Relaxed structures from a DFT study of interstitial Ni in Ta3N5 (Cmcm)

They can include metastable forms and reference structures, such as a clean host or a free molecule. Learned potentials proposed many of the starting structures, and made any amorphous part.

A periodic cell (N50NiTa30, charge +3, atomic moments summing to 2.6 μB), relaxed in r2SCAN:
81
Lattice="0 -10.2616 0 0 0 10.2984 -9.6807 -5.1308 0" pbc="T T T"
Ta -7.744 -11.619 0.617
Ta -3.868 -11.625 0.619
Ta -9.679 -6.502 0.635
Ta -5.807 -6.503 0.63
Ta -1.933 -6.501 0.631
N -9.679 -12.229 0.768
N -5.811 -12.23 0.757
N -7.743 -7.101 0.758
N -3.875 -7.105 0.759
N -1.942 -1.971 0.762
N -7.725 -9.772 1.216
N -3.88 -9.775 1.217
N -0.006 -9.776 1.236
N -5.811 -4.644 1.222
N -1.932 -4.644 1.233
N -7.745 -12.673 2.59
Ta -7.753 -8.255 2.553
Ta -3.881 -8.255 2.553
Ta -0.018 -8.246 2.568
N -5.811 -7.564 2.573
N -1.942 -7.55 2.582
N -9.679 -7.548 2.579
Ta -5.818 -3.107 2.56
Ta -1.929 -3.114 2.565
N -3.875 -2.409 2.582
N -9.646 -14.899 3.927
N -7.814 -9.782 3.916
N -3.792 -9.783 3.911
N -5.796 -4.643 3.907
N -1.94 -4.638 3.925
N -5.806 -12.248 4.394
N -7.732 -7.116 4.41
N -3.884 -7.124 4.414
N -0.001 -7.087 4.399
N -1.933 -1.962 4.389
Ta -7.752 -11.647 4.466
Ta -3.853 -11.646 4.464
Ta -5.804 -6.457 4.49
Ta -1.93 -6.482 4.517
Ta 0 -1.351 4.52
Ta -7.806 -8.831 5.714
Ta -3.802 -8.831 5.719
Ta -9.663 -14.02 5.782
Ta -5.803 -3.754 5.779
Ta -1.943 -3.762 5.78
N -7.736 -13.405 5.917
N -1.906 -8.277 5.915
N -3.864 -3.143 5.916
N -0.016 -3.144 5.92
N -5.804 -8.451 5.983
N -5.812 -5.642 6.34
N -7.641 -10.73 6.39
N -3.96 -10.734 6.385
N -1.94 -5.611 6.371
N -0.018 -0.477 6.372
Ni -5.805 -10.389 6.761
N -5.804 -12.918 7.708
N -7.745 -7.8 7.724
N -3.859 -7.81 7.717
N -0.005 -7.842 7.732
Ta -9.656 -7.122 7.746
Ta -1.933 -7.128 7.747
N -1.917 -2.715 7.736
Ta -7.776 -12.325 7.772
Ta -5.801 -7.118 7.757
Ta -3.819 -2.064 7.769
N -7.767 -10.746 9.066
N -3.871 -10.744 9.062
N -5.802 -5.602 9.073
N -1.918 -5.606 9.081
N -0.007 -0.472 9.084
N -7.742 -13.426 9.542
N -9.672 -8.275 9.548
N -5.804 -8.289 9.53
N -1.936 -8.278 9.548
N -3.865 -3.16 9.539
Ta -7.75 -8.883 9.669
Ta -3.869 -8.88 9.668
Ta -0.016 -8.889 9.692
Ta -5.809 -3.759 9.7
Ta -1.917 -3.756 9.689

A periodic cell (N50NiTa30, charge +2, atomic moments summing to 1.8 μB), relaxed in r2SCAN:
81
Lattice="0 -10.2616 0 0 0 10.2984 -9.6807 -5.1308 0" pbc="T T T"
Ta -7.707 -11.645 0.623
Ta -3.856 -11.638 0.607
Ta -9.651 -6.503 0.591
Ta -5.768 -6.508 0.603
Ta -1.916 -6.515 0.626
N -7.718 -7.104 0.743
N -1.91 -1.971 0.745
N -9.655 -12.239 0.767
N -5.785 -12.247 0.753
N -3.845 -7.117 0.754
N -9.657 -14.923 1.222
N -7.703 -9.783 1.233
N -3.859 -9.791 1.214
N -5.778 -4.663 1.214
N -1.932 -4.651 1.235
Ta -9.662 -13.409 2.541
Ta -7.699 -8.207 2.529
Ta -1.948 -3.072 2.526
N -7.716 -12.722 2.579
Ta -3.855 -8.27 2.557
N -9.656 -7.567 2.576
N -5.78 -7.567 2.565
N -1.917 -7.587 2.584
Ta -5.794 -3.143 2.554
N -3.855 -2.432 2.559
Ni -9.653 -10.128 3.724
N -7.817 -9.809 3.898
N -3.83 -9.792 3.923
N -5.786 -4.663 3.923
N -1.804 -4.675 3.903
N -9.647 -14.879 3.962
N -9.655 -12.082 4.338
N -5.748 -12.253 4.373
N -7.732 -7.142 4.384
N -3.885 -7.12 4.38
N -1.901 -2.009 4.379
Ta -3.823 -11.642 4.52
Ta -9.655 -6.509 4.521
Ta -5.805 -6.513 4.52
Ta -7.643 -11.716 4.581
Ta -1.983 -6.587 4.574
Ta -9.657 -14.068 5.815
Ta -7.701 -8.878 5.838
Ta -3.855 -8.922 5.768
Ta -5.778 -3.797 5.769
Ta -1.937 -3.752 5.836
N -7.723 -13.414 5.889
N -9.655 -8.274 5.912
N -5.779 -8.315 5.902
N -1.901 -8.281 5.886
N -3.848 -3.182 5.901
N -3.832 -10.764 6.368
N -7.651 -10.747 6.376
N -9.664 -5.619 6.392
N -5.809 -5.635 6.37
N -1.983 -5.616 6.376
N -9.652 -12.958 7.724
N -5.784 -12.975 7.714
Ta -7.706 -12.276 7.742
Ta -3.856 -12.284 7.727
N -7.714 -7.86 7.709
N -3.837 -7.843 7.712
Ta -9.648 -7.165 7.735
Ta -5.753 -7.157 7.727
Ta -1.903 -7.141 7.742
N -1.911 -2.727 7.709
N -7.73 -10.754 9.08
N -3.849 -10.756 9.062
N -9.652 -5.618 9.067
N -5.771 -5.627 9.061
N -1.893 -5.622 9.082
N -7.716 -13.426 9.54
N -9.654 -8.298 9.53
N -5.782 -8.304 9.528
N -1.909 -8.295 9.539
N -3.844 -3.173 9.531
Ta -9.656 -14.016 9.673
Ta -7.718 -8.905 9.682
Ta -3.849 -8.904 9.67
Ta -5.78 -3.776 9.671
Ta -1.917 -3.774 9.683

A periodic cell (N50NiTa30, charge +2, atomic moments summing to 1.8 μB), relaxed in r2SCAN:
81
Lattice="0 -10.2616 0 0 0 10.2984 -9.6807 -5.1308 0" pbc="T T T"
Ta -7.739 -11.664 0.619
Ta -3.875 -11.686 0.63
Ta -9.673 -6.581 0.62
Ta -5.792 -6.555 0.632
Ta -1.928 -6.533 0.618
N -9.677 -12.279 0.772
N -5.82 -12.287 0.774
N -3.852 -7.155 0.775
N -7.737 -7.147 0.766
N -1.937 -2.016 0.762
N -7.779 -9.826 1.232
N -3.872 -9.833 1.236
N -0.003 -9.812 1.242
N -5.796 -4.702 1.236
N -1.9 -4.695 1.229
N -7.757 -12.732 2.616
Ta -7.745 -8.293 2.565
Ta -3.892 -8.306 2.575
Ta -0.005 -8.303 2.579
N -9.679 -7.588 2.576
N -5.808 -7.619 2.576
N -1.92 -7.603 2.617
Ta -5.797 -3.174 2.571
Ta -1.947 -3.161 2.561
N -3.87 -2.49 2.576
N -9.667 -14.925 3.943
N -7.665 -9.82 3.928
N -3.86 -9.825 3.931
N -5.814 -4.695 3.932
N -1.996 -4.689 3.925
N -5.775 -12.286 4.388
N -7.749 -7.153 4.39
N -3.897 -7.154 4.391
N -1.925 -2.019 4.388
N -9.679 -12.172 4.515
Ta -7.661 -11.683 4.467
Ta -3.853 -11.669 4.537
Ta -2.004 -6.55 4.468
Ta -9.674 -6.54 4.516
Ta -5.815 -6.539 4.533
Ta -7.71 -8.884 5.747
Ta -1.965 -3.752 5.745
Ta -9.677 -14.085 5.786
Ta -3.869 -8.949 5.776
Ta -5.807 -3.822 5.773
N -7.724 -13.461 5.926
N -9.676 -8.35 5.905
N -5.8 -8.335 5.919
N -1.941 -8.336 5.928
N -3.869 -3.199 5.92
Ni -9.678 -11.127 6.329
N -7.766 -10.773 6.389
N -3.864 -10.796 6.378
N -9.679 -5.665 6.375
N -5.811 -5.667 6.378
N -1.91 -5.642 6.388
N -9.673 -12.784 7.633
N -5.762 -13.032 7.742
N -7.746 -7.883 7.731
N -3.904 -7.898 7.737
Ta -9.667 -7.18 7.746
Ta -5.812 -7.189 7.739
N -1.92 -2.75 7.733
Ta -3.843 -2.057 7.74
Ta -7.648 -12.347 7.768
Ta -2.006 -7.219 7.766
N -7.686 -10.791 9.083
N -3.877 -10.794 9.085
N -5.797 -5.665 9.085
N -1.981 -5.66 9.082
N -9.67 -5.642 9.082
N -7.753 -13.484 9.515
N -1.918 -8.355 9.512
N -9.674 -8.313 9.559
N -5.805 -8.339 9.559
N -3.865 -3.209 9.557
Ta -3.882 -8.952 9.695
Ta -7.734 -8.933 9.685
Ta -5.794 -3.823 9.692
Ta -1.943 -3.799 9.681
Ta -9.679 -14.079 9.751

A periodic cell (N50NiTa30, charge +1, atomic moments summing to 0.9 μB), relaxed in r2SCAN:
81
Lattice="0 -10.2616 0 0 0 10.2984 -9.6807 -5.1308 0" pbc="T T T"
Ta -7.739 -11.634 0.586
Ta -3.86 -11.639 0.587
Ta -5.796 -6.509 0.602
Ta -1.938 -6.508 0.589
Ta -0.002 -1.377 0.602
N -9.678 -12.233 0.726
N -5.807 -12.233 0.728
N -7.743 -7.105 0.739
N -3.871 -7.112 0.735
N -1.934 -1.981 0.737
N -7.748 -9.783 1.206
N -3.865 -9.792 1.196
N -0.005 -9.783 1.204
N -5.81 -4.652 1.204
N -1.945 -4.66 1.196
Ta -7.753 -8.259 2.523
Ta -3.876 -8.266 2.542
Ta -0.024 -8.227 2.518
N -1.935 -7.568 2.539
Ta -5.8 -3.097 2.52
Ta -1.95 -3.135 2.542
N -3.875 -2.443 2.542
N -7.745 -12.683 2.554
N -5.801 -7.586 2.56
N -0.007 -2.458 2.562
Ni -7.741 -4.974 3.834
N -9.653 -14.927 3.888
N -3.87 -9.795 3.901
N -7.734 -9.739 3.937
N -5.826 -4.667 3.889
N -1.928 -4.663 3.902
N -7.743 -6.944 4.322
N -9.669 -12.252 4.359
N -5.821 -12.25 4.362
N -3.835 -7.131 4.359
N -1.971 -1.996 4.36
Ta -7.742 -11.623 4.502
Ta -3.889 -11.642 4.506
Ta -5.752 -6.565 4.54
Ta -1.913 -6.512 4.505
Ta -0.05 -1.432 4.539
Ta -3.86 -8.914 5.745
Ta -1.947 -3.783 5.745
Ta -7.744 -8.926 5.791
Ta -0.004 -8.898 5.777
Ta -5.803 -3.767 5.776
N -7.74 -13.395 5.896
N -9.674 -8.288 5.868
N -5.805 -8.289 5.872
N -1.924 -8.311 5.886
N -3.876 -3.184 5.889
N -3.883 -10.762 6.348
N -1.925 -5.63 6.348
N -7.753 -10.74 6.371
N -5.751 -5.62 6.363
N -0.059 -0.489 6.362
N -9.676 -12.975 7.702
N -5.804 -12.973 7.703
Ta -7.731 -12.289 7.724
Ta -3.856 -12.289 7.705
N -7.739 -7.827 7.702
N -3.866 -7.848 7.695
Ta -1.927 -7.156 7.704
Ta -9.677 -7.148 7.712
Ta -5.787 -7.148 7.712
N -1.931 -2.716 7.694
N -3.866 -10.755 9.044
N -1.932 -5.624 9.043
N -7.737 -10.745 9.051
N -9.672 -5.624 9.056
N -5.802 -5.623 9.056
N -7.742 -13.426 9.517
N -9.679 -8.298 9.517
N -5.805 -8.297 9.518
N -1.933 -8.304 9.514
N -3.869 -3.173 9.513
Ta -7.745 -8.886 9.653
Ta -3.872 -8.903 9.651
Ta -0.004 -8.902 9.653
Ta -5.806 -3.772 9.654
Ta -1.937 -3.773 9.65

A periodic cell (N50NiTa30, charge +1, atomic moments summing to 0.9 μB), relaxed in r2SCAN:
81
Lattice="0 -10.2616 0 0 0 10.2984 -9.6807 -5.1308 0" pbc="T T T"
Ta -7.76 -11.607 0.626
Ta -3.897 -11.601 0.614
Ta -5.81 -6.471 0.611
Ta -1.948 -6.477 0.624
Ta -0.015 -1.351 0.603
N -1.958 -1.938 0.749
N -5.831 -12.21 0.757
N -7.757 -7.069 0.754
N -3.885 -7.076 0.756
N -0.017 -7.083 0.756
N -3.895 -9.754 1.222
N -0.021 -9.764 1.216
N -7.757 -9.748 1.23
N -5.819 -4.625 1.224
N -1.961 -4.616 1.227
Ta -1.987 -3.058 2.55
Ta -5.84 -13.352 2.569
N -7.769 -12.67 2.577
Ta -7.747 -8.183 2.552
Ta -3.89 -8.222 2.568
Ta -0.03 -8.235 2.563
N -5.814 -7.537 2.57
N -1.949 -7.54 2.574
N -3.904 -2.395 2.567
N -0.024 -2.402 2.562
N -7.786 -9.763 3.921
N -3.876 -9.753 3.925
N -0.021 -9.755 3.926
N -5.824 -4.623 3.926
N -1.931 -4.634 3.911
Ni -0.017 -4.403 4.139
N -5.825 -12.21 4.378
N -7.759 -7.071 4.378
N -3.889 -7.076 4.379
N -0.017 -7.086 4.388
N -1.961 -1.96 4.393
Ta -3.884 -11.607 4.529
Ta -5.828 -6.475 4.525
Ta -0.013 -1.343 4.506
Ta -7.744 -11.651 4.551
Ta -1.966 -6.511 4.555
Ta -7.709 -8.879 5.84
Ta -3.881 -8.877 5.764
Ta -0.021 -8.882 5.78
Ta -5.836 -3.745 5.766
Ta -2.006 -3.733 5.834
N -0.01 -3.237 5.838
N -7.766 -13.394 5.91
N -5.799 -8.261 5.908
N -1.945 -8.266 5.913
N -3.914 -3.129 5.913
N -7.684 -10.729 6.391
N -3.89 -10.721 6.372
N -5.831 -5.591 6.371
N -2.025 -5.598 6.384
N -0.019 -0.485 6.359
N -5.827 -12.938 7.729
Ta -7.747 -12.258 7.744
Ta -3.899 -12.245 7.73
N -7.763 -7.807 7.701
N -3.883 -7.803 7.729
N -0.014 -7.816 7.725
Ta -5.797 -7.113 7.725
Ta -1.946 -7.123 7.741
N -1.946 -2.674 7.699
Ta -0.006 -1.975 7.727
N -7.777 -10.721 9.08
N -3.901 -10.717 9.07
N -5.814 -5.587 9.07
N -1.931 -5.59 9.078
N -0.011 -0.466 9.054
N -7.76 -13.402 9.544
N -5.83 -8.268 9.53
N -1.952 -8.269 9.544
N -3.883 -3.137 9.53
N -0.016 -3.134 9.532
Ta -7.764 -8.872 9.69
Ta -3.896 -8.864 9.678
Ta -0.02 -8.864 9.676
Ta -5.824 -3.735 9.68
Ta -1.956 -3.741 9.687

A periodic cell (N50NiTa30), relaxed in r2SCAN:
81
Lattice="0 -10.2616 0 0 0 10.2984 -9.6807 -5.1308 0" pbc="T T T"
Ta -7.753 -11.593 0.647
Ta -5.785 -6.558 0.616
Ta -0.035 -1.429 0.617
Ta -3.9 -11.645 0.656
Ta -1.922 -6.516 0.656
N -9.666 -12.244 0.776
N -5.846 -12.244 0.777
N -3.839 -7.126 0.79
N -7.75 -6.963 0.79
N -1.988 -1.986 0.791
N -7.749 -9.722 1.228
N -3.882 -9.79 1.255
N 0 -9.793 1.277
Ni -7.756 -5.004 1.31
N -5.829 -4.662 1.275
N -1.952 -4.66 1.252
Ta -9.646 -13.36 2.604
Ta -5.881 -13.356 2.601
N -7.758 -12.509 2.64
Ta -7.768 -8.228 2.634
Ta -3.868 -8.249 2.602
N -5.808 -7.568 2.598
N -1.917 -7.574 2.608
Ta -1.981 -3.121 2.6
N -0.024 -2.456 2.581
N -3.915 -2.447 2.605
N -9.659 -14.901 3.954
N -3.869 -9.782 3.952
N -7.754 -9.746 3.954
N -1.949 -4.652 3.952
N -5.838 -4.638 3.952
N -5.822 -12.222 4.425
N -7.757 -7.074 4.415
N -3.875 -7.101 4.407
N -0.004 -7.095 4.435
N -1.949 -1.97 4.402
Ta -5.804 -6.489 4.542
Ta -7.752 -11.604 4.566
Ta -3.887 -11.634 4.556
Ta -1.935 -6.504 4.554
Ta -0.018 -1.355 4.558
Ta -7.749 -8.864 5.799
Ta -3.874 -8.897 5.792
Ta -0.006 -8.882 5.796
Ta -5.811 -3.758 5.794
Ta -1.943 -3.768 5.791
N -7.745 -13.398 5.937
N -5.806 -8.282 5.931
N -1.939 -8.296 5.935
N -3.873 -3.164 5.933
N -0.008 -3.154 5.935
N -7.747 -10.704 6.417
N -3.884 -10.748 6.402
N -5.804 -5.611 6.395
N -1.937 -5.617 6.402
N -0.021 -0.48 6.395
N -9.678 -12.958 7.742
N -5.809 -12.956 7.743
Ta -7.733 -12.262 7.72
Ta -5.785 -7.142 7.74
Ta -0.009 -2.013 7.743
Ta -3.87 -12.283 7.752
N -7.744 -7.802 7.75
N -3.863 -7.843 7.754
Ta -1.923 -7.152 7.752
N -1.946 -2.71 7.755
N -3.879 -10.758 9.104
N -7.75 -10.709 9.081
N -5.769 -5.616 9.086
N -1.934 -5.626 9.102
N -0.046 -0.485 9.084
N -7.751 -13.365 9.516
N -5.799 -8.294 9.567
N -1.917 -8.312 9.567
N -3.901 -3.184 9.567
N -0.016 -3.163 9.57
Ta -9.661 -14.03 9.697
Ta -7.75 -8.893 9.672
Ta -3.858 -8.907 9.707
Ta -5.843 -3.767 9.697
Ta -1.968 -3.778 9.705

A periodic cell (N50NiTa30), relaxed in r2SCAN:
81
Lattice="0 -10.2616 0 0 0 10.2984 -9.6807 -5.1308 0" pbc="T T T"
Ta -7.743 -11.675 0.598
Ta -3.865 -11.679 0.59
Ta -9.668 -6.516 0.611
Ta -5.809 -6.492 0.602
Ta -1.944 -6.518 0.614
N -5.806 -12.235 0.729
N -7.737 -7.116 0.744
N -3.887 -7.12 0.739
N -0.012 -7.109 0.75
N -1.923 -1.982 0.752
N -7.733 -9.798 1.245
Ni -5.816 -9.817 1.163
N -3.894 -9.802 1.24
N -0.003 -9.79 1.217
N -1.944 -4.662 1.216
N -5.81 -4.643 1.21
N -7.751 -12.707 2.554
Ta -7.734 -8.223 2.585
Ta -3.908 -8.223 2.576
Ta -0.021 -8.25 2.559
N -9.677 -7.571 2.57
N -1.953 -7.572 2.564
N -5.816 -7.449 2.599
Ta -5.82 -3.123 2.569
Ta -1.939 -3.12 2.562
N -3.876 -2.442 2.555
N -7.73 -9.773 3.922
N -3.878 -9.772 3.916
N -0.003 -9.785 3.914
N -1.929 -4.655 3.913
N -5.809 -4.64 3.915
N -5.813 -12.224 4.373
N -7.75 -7.096 4.394
N -3.873 -7.096 4.386
N -0.003 -7.105 4.368
N -1.941 -1.976 4.371
Ta -7.746 -11.627 4.517
Ta -3.873 -11.627 4.513
Ta -5.81 -6.49 4.532
Ta -1.934 -6.504 4.526
Ta -0.004 -1.373 4.522
Ta -9.68 -14.03 5.753
Ta -7.745 -8.894 5.763
Ta -3.868 -8.894 5.757
Ta -1.934 -3.768 5.754
Ta -5.806 -3.749 5.756
N -7.744 -13.423 5.896
N -9.678 -8.3 5.901
N -5.803 -8.282 5.902
N -1.929 -8.297 5.901
N -3.866 -3.16 5.893
N -7.747 -10.749 6.362
N -3.877 -10.747 6.358
N -5.809 -5.594 6.376
N -1.935 -5.619 6.365
N -0.007 -0.488 6.365
N -9.675 -12.974 7.715
N -5.8 -12.964 7.712
Ta -7.738 -12.286 7.709
Ta -3.848 -12.285 7.705
N -7.74 -7.828 7.711
N -3.86 -7.831 7.712
Ta -9.667 -7.154 7.716
Ta -1.918 -7.156 7.72
Ta -5.791 -7.139 7.695
N -1.925 -2.712 7.713
N -3.841 -10.757 9.048
N -7.763 -10.76 9.054
N -9.674 -5.624 9.064
N -5.803 -5.609 9.052
N -1.923 -5.627 9.065
N -7.748 -13.434 9.53
N -9.667 -8.305 9.532
N -5.806 -8.282 9.486
N -1.94 -8.309 9.531
N -3.858 -3.172 9.526
Ta -7.725 -8.905 9.648
Ta -3.891 -8.904 9.644
Ta -5.809 -3.769 9.649
Ta -0.013 -8.907 9.671
Ta -1.923 -3.777 9.671

A periodic cell (N50NiTa30, charge +2, atomic moments summing to 1.8 μB), relaxed in r2SCAN:
81
Lattice="0 -10.2616 0 0 0 10.2984 -9.6807 -5.1308 0" pbc="T T T"
Ta -7.744 -11.623 0.617
Ta -3.862 -11.623 0.617
Ta -9.678 -6.495 0.629
Ta -5.804 -6.513 0.627
Ta -1.93 -6.495 0.629
N -9.678 -12.225 0.771
N -5.806 -12.23 0.768
N -7.743 -7.104 0.759
N -3.87 -7.104 0.76
N -1.936 -1.963 0.768
N -7.729 -9.775 1.219
N -3.89 -9.775 1.219
N -0.007 -9.773 1.238
N -5.809 -4.65 1.231
N -1.931 -4.643 1.237
N -7.747 -12.67 2.59
Ta -7.756 -8.255 2.557
Ta -3.877 -8.255 2.557
Ta -0.026 -8.243 2.572
N -9.677 -7.555 2.585
N -5.81 -7.571 2.575
N -1.942 -7.556 2.586
Ta -5.813 -3.102 2.562
Ta -1.924 -3.114 2.572
N -3.869 -2.41 2.588
N -9.652 -14.896 3.93
N -7.81 -9.783 3.924
N -3.796 -9.782 3.924
N -5.796 -4.649 3.907
N -1.947 -4.635 3.93
N -5.806 -12.255 4.386
N -7.736 -7.116 4.41
N -3.88 -7.116 4.412
N -0.002 -7.084 4.396
N -1.932 -1.956 4.396
Ta -7.761 -11.652 4.46
Ta -3.845 -11.648 4.462
Ta -5.803 -6.461 4.484
Ta -1.926 -6.476 4.53
Ta -0.002 -1.344 4.531
Ta -7.816 -8.811 5.719
Ta -3.798 -8.812 5.723
Ta -9.657 -14.017 5.778
Ta -5.805 -3.76 5.777
Ta -1.956 -3.756 5.778
N -7.729 -13.389 5.915
N -1.897 -8.278 5.92
N -3.877 -3.127 5.919
N -0.031 -3.144 5.924
N -5.806 -8.448 5.961
N -5.814 -5.65 6.337
N -7.645 -10.72 6.4
N -3.974 -10.722 6.396
N -9.675 -5.605 6.376
N -1.95 -5.607 6.375
Ni -5.809 -10.406 6.573
N -5.803 -12.96 7.722
N -7.744 -7.811 7.72
N -3.863 -7.809 7.716
N 0 -7.831 7.734
Ta -9.667 -7.127 7.744
Ta -1.924 -7.128 7.743
N -1.924 -2.705 7.739
Ta -7.763 -12.323 7.769
Ta -5.796 -7.121 7.758
Ta -3.831 -2.063 7.772
N -7.761 -10.748 9.066
N -3.845 -10.748 9.064
N -5.803 -5.606 9.077
N -1.92 -5.607 9.084
N -0.002 -0.474 9.085
N -9.676 -8.282 9.547
N -5.804 -8.29 9.531
N -1.935 -8.282 9.545
N -7.742 -13.426 9.554
N -3.869 -3.166 9.553
Ta -7.754 -8.884 9.674
Ta -3.863 -8.885 9.674
Ta -0.012 -8.891 9.697
Ta -5.809 -3.764 9.708
Ta -1.923 -3.761 9.693

A periodic cell (N50NiTa30), relaxed in r2SCAN:
81
Lattice="0 -10.2616 0 0 0 10.2984 -9.6807 -5.1308 0" pbc="T T T"
Ta -7.741 -11.619 0.584
Ta -3.877 -11.648 0.598
Ta -5.795 -6.504 0.604
Ta -1.924 -6.519 0.6
Ta -0.008 -1.373 0.604
N -9.674 -12.236 0.715
N -5.814 -12.239 0.721
N -7.745 -7.081 0.732
N -3.866 -7.114 0.741
N -1.943 -1.983 0.742
N -9.667 -14.911 1.2
N -7.749 -9.756 1.199
N -3.863 -9.796 1.2
N -5.836 -4.65 1.199
N -1.946 -4.665 1.199
Ta -9.639 -13.37 2.549
Ta -5.873 -13.369 2.549
N -7.75 -12.508 2.516
Ta -3.859 -8.263 2.548
Ta -7.757 -8.244 2.518
N -1.909 -7.579 2.541
Ta -1.975 -3.135 2.547
N -3.905 -2.457 2.543
N -5.799 -7.587 2.558
N -0.016 -2.459 2.56
Ni -7.741 -5.017 3.845
N -9.666 -14.936 3.874
N -3.865 -9.803 3.897
N -7.734 -9.73 3.927
N -5.814 -4.675 3.873
N -1.941 -4.671 3.899
N -9.658 -12.256 4.372
N -5.835 -12.256 4.371
N -3.83 -7.138 4.358
N -7.744 -6.972 4.353
N -1.979 -2 4.356
Ta -3.892 -11.655 4.499
Ta -7.745 -11.606 4.503
Ta -5.776 -6.572 4.532
Ta -1.914 -6.526 4.499
Ta -0.029 -1.442 4.533
Ta -3.846 -8.92 5.742
Ta -5.832 -3.781 5.749
Ta -1.957 -3.79 5.743
Ta -9.652 -14.042 5.753
Ta -7.741 -8.909 5.781
N -7.74 -13.367 5.935
N -5.789 -8.305 5.884
N -1.907 -8.323 5.884
N -3.89 -3.196 5.887
N -0.006 -3.172 5.881
N -3.872 -10.77 6.345
N -1.928 -5.638 6.346
N -7.753 -10.722 6.371
N -5.767 -5.627 6.361
N -0.044 -0.497 6.361
N -9.671 -12.972 7.706
N -5.8 -12.969 7.706
Ta -7.725 -12.279 7.73
Ta -3.862 -12.296 7.702
N -3.853 -7.854 7.696
N -7.736 -7.806 7.698
Ta -5.777 -7.153 7.709
Ta -1.913 -7.163 7.702
N -1.937 -2.723 7.695
Ta 0.001 -2.023 7.709
N -3.874 -10.761 9.046
N -7.732 -10.715 9.034
N -1.924 -5.629 9.045
N -5.79 -5.624 9.053
N 0 -0.493 9.054
N -7.739 -13.414 9.515
N -5.798 -8.296 9.52
N -1.931 -8.311 9.519
N -3.868 -3.18 9.517
N -0.001 -3.166 9.519
Ta -7.743 -8.877 9.649
Ta -3.868 -8.91 9.655
Ta 0.001 -8.898 9.655
Ta -5.807 -3.769 9.655
Ta -1.938 -3.78 9.656

A periodic cell (N50NiTa30, charge +3, atomic moments summing to 0.9 μB), relaxed in r2SCAN:
81
Lattice="0 -10.2616 0 0 0 10.2984 -9.6807 -5.1308 0" pbc="T T T"
Ta -7.74 -11.634 0.528
Ta -3.851 -11.637 0.584
Ta -5.79 -6.53 0.607
Ta -1.95 -6.506 0.588
Ta -0.008 -1.398 0.607
N -9.669 -12.231 0.743
N -5.815 -12.231 0.744
N -7.744 -7.132 0.744
N -3.874 -7.119 0.729
N -1.931 -1.99 0.731
N -7.749 -9.811 1.215
N -3.866 -9.794 1.191
N -0.051 -9.794 1.215
N -5.755 -4.662 1.213
N -1.946 -4.661 1.193
Ta -7.752 -8.297 2.515
Ta -3.887 -8.276 2.538
Ta -0.063 -8.214 2.493
N -1.958 -7.552 2.539
Ta -5.754 -3.085 2.495
Ta -1.936 -3.144 2.538
N -3.851 -2.425 2.546
N -7.744 -12.899 2.631
N -5.807 -7.598 2.565
N -0.002 -2.468 2.571
Ni -7.739 -4.877 3.654
N -9.563 -14.934 3.88
N -3.872 -9.786 3.908
N -5.91 -4.675 3.874
N -1.913 -4.653 3.908
N -7.733 -9.718 3.982
N -7.741 -6.75 4.23
N -9.674 -12.271 4.349
N -5.818 -12.268 4.353
N -3.838 -7.114 4.356
N -1.969 -1.982 4.363
Ta -7.743 -11.65 4.506
Ta -3.888 -11.636 4.502
Ta -1.915 -6.503 4.499
Ta -0.08 -1.434 4.55
Ta -5.723 -6.566 4.554
Ta -3.878 -8.916 5.749
Ta -0.036 -8.865 5.846
N -9.642 -8.259 5.847
Ta -1.93 -3.783 5.753
Ta -5.776 -3.732 5.846
N -7.741 -13.389 5.88
Ta -7.745 -8.969 5.855
N -5.837 -8.261 5.853
N -1.943 -8.31 5.877
N -3.86 -3.18 5.876
N -1.904 -5.626 6.35
N -7.758 -10.774 6.391
N -3.918 -10.756 6.35
N -5.733 -5.602 6.358
N -0.078 -0.472 6.359
N -5.797 -12.995 7.69
Ta -7.735 -12.317 7.72
Ta -3.833 -12.279 7.711
N -0.002 -7.863 7.691
N -7.739 -7.84 7.72
N -3.879 -7.833 7.688
Ta -9.671 -7.131 7.723
Ta -5.793 -7.133 7.723
Ta -1.955 -7.145 7.711
N -1.917 -2.704 7.684
N -3.853 -10.755 9.041
N -1.942 -5.624 9.043
N -7.738 -10.758 9.056
N -9.647 -5.625 9.066
N -5.833 -5.625 9.065
N -7.742 -13.441 9.513
N -9.679 -8.296 9.517
N -5.804 -8.296 9.518
N -1.931 -8.301 9.509
N -3.87 -3.168 9.504
Ta -7.743 -8.871 9.663
Ta -3.868 -8.904 9.653
Ta -0.01 -8.913 9.672
Ta -5.798 -3.783 9.671
Ta -1.937 -3.772 9.652
